Relaxed structures: Ta6WC7

In Ta6WC7, every C atom was replaced by B, Si or Ge. Each began in the structure of Ta6WC7, and the atoms and the lattice relaxed within its symmetry.

Ta6WC7 (C2/m), relaxed in LDA (SIESTA):
{"group": "C2/m", "cell": {"a": 9.845, "b": 4.396, "c": 6.965, "beta": 98.12}, "sites": [["C", "2b", 0, 0.5, 0], ["C", "4i", 0.0716, 0, 0.7152], ["C", "4i", 0.1424, 0.5, 0.4275], ["C", "4i", 0.2139, 0, 0.1425], ["Ta", "4i", 0.0709, 0.5, 0.7145], ["Ta", "4i", 0.1433, 0, 0.4274], ["Ta", "4i", 0.2144, 0.5, 0.1415], ["W", "2a", 0, 0, 0]]}

Ta6WB7 (C2/m), relaxed in PBEsol (Quantum ESPRESSO):
{"group": "C2/m", "cell": {"a": 10.141, "b": 4.54, "c": 7.178, "beta": 98.11}, "sites": [["B", "2b", 0, 0.5, 0], ["B", "4i", 0.0712, 0, 0.7174], ["B", "4i", 0.1423, 0.5, 0.4278], ["B", "4i", 0.2123, 0, 0.1413], ["Ta", "4i", 0.0725, 0.5, 0.7161], ["Ta", "4i", 0.1421, 0, 0.4296], ["Ta", "4i", 0.2136, 0.5, 0.1426], ["W", "2a", 0, 0, 0]]}

Ta6WB7 (C2/m), relaxed in LDA (SIESTA):
{"group": "C2/m", "cell": {"a": 10.078, "b": 4.51, "c": 7.13, "beta": 98.13}, "sites": [["B", "2b", 0, 0.5, 0], ["B", "4i", 0.0712, 0, 0.7172], ["B", "4i", 0.1423, 0.5, 0.4279], ["B", "4i", 0.2124, 0, 0.1414], ["Ta", "4i", 0.0725, 0.5, 0.716], ["Ta", "4i", 0.1421, 0, 0.4295], ["Ta", "4i", 0.2136, 0.5, 0.1426], ["W", "2a", 0, 0, 0]]}

Ta6WSi7 (C2/m), unstable to distortion according to a learned potential, relaxed in PBEsol (Quantum ESPRESSO):
{"group": "C2/m", "cell": {"a": 11.995, "b": 4.705, "c": 7.859, "beta": 97.9}, "sites": [["Si", "2b", 0, 0.5, 0], ["Si", "4i", 0.0087, 0, 0.672], ["Si", "4i", 0.0889, 0.5, 0.4024], ["Si", "4i", 0.1759, 0, 0.2198], ["Ta", "4i", 0.1139, 0.5, 0.742], ["Ta", "4i", 0.1992, 0, 0.5599], ["Ta", "4i", 0.2197, 0.5, 0.0855], ["W", "2a", 0, 0, 0]]}

Ta6WSi7 (C2/m), unstable to distortion according to a learned potential, relaxed in LDA (SIESTA):
{"group": "C2/m", "cell": {"a": 11.921, "b": 4.677, "c": 7.81, "beta": 97.86}, "sites": [["Si", "2b", 0, 0.5, 0], ["Si", "4i", 0.0091, 0, 0.6721], ["Si", "4i", 0.0892, 0.5, 0.4022], ["Si", "4i", 0.1761, 0, 0.2197], ["Ta", "4i", 0.1137, 0.5, 0.7421], ["Ta", "4i", 0.1992, 0, 0.56], ["Ta", "4i", 0.2194, 0.5, 0.0852], ["W", "2a", 0, 0, 0]]}

Ta6WGe7 (C2/m), unstable to distortion according to a learned potential, relaxed in PBEsol (Quantum ESPRESSO):
{"group": "C2/m", "cell": {"a": 12.03, "b": 4.89, "c": 8.215, "beta": 94.07}, "sites": [["Ge", "2b", 0, 0.5, 0], ["Ge", "4i", 0.0072, 0, 0.3257], ["Ge", "4i", 0.1059, 0.5, 0.6119], ["Ge", "4i", 0.1967, 0, 0.8627], ["Ta", "4i", 0.1014, 0.5, 0.2804], ["Ta", "4i", 0.1927, 0, 0.5381], ["Ta", "4i", 0.2054, 0, 0.1839], ["W", "2a", 0, 0, 0]]}

Ta6WGe7 (C2/m), unstable to distortion according to a learned potential, relaxed in LDA (SIESTA):
{"group": "C2/m", "cell": {"a": 11.964, "b": 4.871, "c": 8.181, "beta": 94.29}, "sites": [["Ge", "2b", 0, 0.5, 0], ["Ge", "4i", 0.0072, 0, 0.3256], ["Ge", "4i", 0.1071, 0.5, 0.6123], ["Ge", "4i", 0.1987, 0, 0.8639], ["Ta", "4i", 0.1005, 0.5, 0.2817], ["Ta", "4i", 0.1927, 0, 0.5389], ["Ta", "4i", 0.2046, 0, 0.1842], ["W", "2a", 0, 0, 0]]}

Ta6WB7 (C2/m), held on the lattice of Ta6WC7, relaxed in r2SCAN (VASP):
{"group": "C2/m", "cell": {"a": 9.966, "b": 4.446, "c": 7.05, "beta": 98.15}, "sites": [["B", "2b", 0, 0.5, 0], ["B", "4i", 0.0712, 0, 0.7172], ["B", "4i", 0.1423, 0.5, 0.4278], ["B", "4i", 0.2124, 0, 0.1414], ["Ta", "4i", 0.0724, 0.5, 0.7161], ["Ta", "4i", 0.1422, 0, 0.4295], ["Ta", "4i", 0.2135, 0.5, 0.1426], ["W", "2a", 0, 0, 0]]}

Ta6WB7 (C2/m), held on the lattice of Ta6WC7, relaxed in PBEsol (Quantum ESPRESSO):
{"group": "C2/m", "cell": {"a": 9.9, "b": 4.419, "c": 7.002, "beta": 98.13}, "sites": [["B", "2b", 0, 0.5, 0], ["B", "4i", 0.0712, 0, 0.7171], ["B", "4i", 0.1423, 0.5, 0.428], ["B", "4i", 0.2125, 0, 0.1415], ["Ta", "4i", 0.0724, 0.5, 0.7159], ["Ta", "4i", 0.1422, 0, 0.4295], ["Ta", "4i", 0.2136, 0.5, 0.1426], ["W", "2a", 0, 0, 0]]}

Ta6WB7 (C2/m), held on the lattice of Ta6WC7, relaxed in LDA (SIESTA):
{"group": "C2/m", "cell": {"a": 9.845, "b": 4.396, "c": 6.965, "beta": 98.12}, "sites": [["B", "2b", 0, 0.5, 0], ["B", "4i", 0.0713, 0, 0.717], ["B", "4i", 0.1423, 0.5, 0.428], ["B", "4i", 0.2126, 0, 0.1416], ["Ta", "4i", 0.0724, 0.5, 0.7158], ["Ta", "4i", 0.1422, 0, 0.4294], ["Ta", "4i", 0.2137, 0.5, 0.1425], ["W", "2a", 0, 0, 0]]}
